Crystal record: Hf2Ta2AlC3 (P-3m1)

This crystal was derived from Hf2W2AlC3 (P-3m1; itself made from Nb4AlC3 by substitution) by replacing W by Ta.

How was it computed?
Quantum ESPRESSO relaxed the cell in PBE, with GBRV 1.5 ultrasoft PBE pseudopotentials, cutoffs of 50 Ry for the orbitals and 400 Ry for the density, and Gaussian smearing of 0.1 eV. A copy was also relaxed with the machine-learned potential MACE-MPA-0.

Computing times, on virtual CPUs of a shared server
Method | k-points | One run
PBE (Quantum ESPRESSO) | 11×11×1 | 6.1 min on 8 CPUs
revTPSS (VASP) | 11×11×1 | not given
MACE-MPA-0 | n/a | under 1 s on 1 CPU
One run is the wall time to compute the 16-atom cell from scratch, at fixed geometry with those k-points, plus any analysis of its bands, orbitals and charges, which differs between methods.

The formation energy's elemental references include diamond-cubic C. The density of states is a broadened average over interpolated bands, and can be 20% or more from the value at the Fermi level itself.

What does the calculation predict?
Property | Method and value
Formation energy (eV/atom) | PBE gives −0.741, MACE-MPA-0 gives −0.744
Volume per atom (Å³) | PBE gives 13.75, MACE-MPA-0 gives 13.58
Bulk modulus (GPa) | MACE-MPA-0 gives 217
Density of states within 0.4 eV of E_F (states/eV per atom) | PBE gives 0.24

It has no band gap in PBE, and the states at the Fermi level are mainly Ta d and Hf d.

What is known of its stability?
At 0 K, MACE-MPA-0 finds no imaginary vibration in a supercell of 64 atoms.

Where are the atoms?
The crystal is trigonal (P-3m1). Its primitive cell in fractional coordinates:
a, b, c = 3.211, 3.211, 24.63 Å; α, β, γ = 90°, 90°, 120°
C 0.3333 0.6667 0.888
C 0.6667 0.3333 0.3951
C 0.6667 0.3333 0.112
C 0 0 0.5
C 0.3333 0.6667 0.6049
C 0 0 0
Al 0.3333 0.6667 0.2567
Al 0.6667 0.3333 0.7433
Hf 0 0 0.839
Hf 0 0 0.161
Hf 0.6667 0.3333 0.9465
Hf 0.3333 0.6667 0.0535
Ta 0 0 0.3475
Ta 0 0 0.6525
Ta 0.3333 0.6667 0.4464
Ta 0.6667 0.3333 0.5536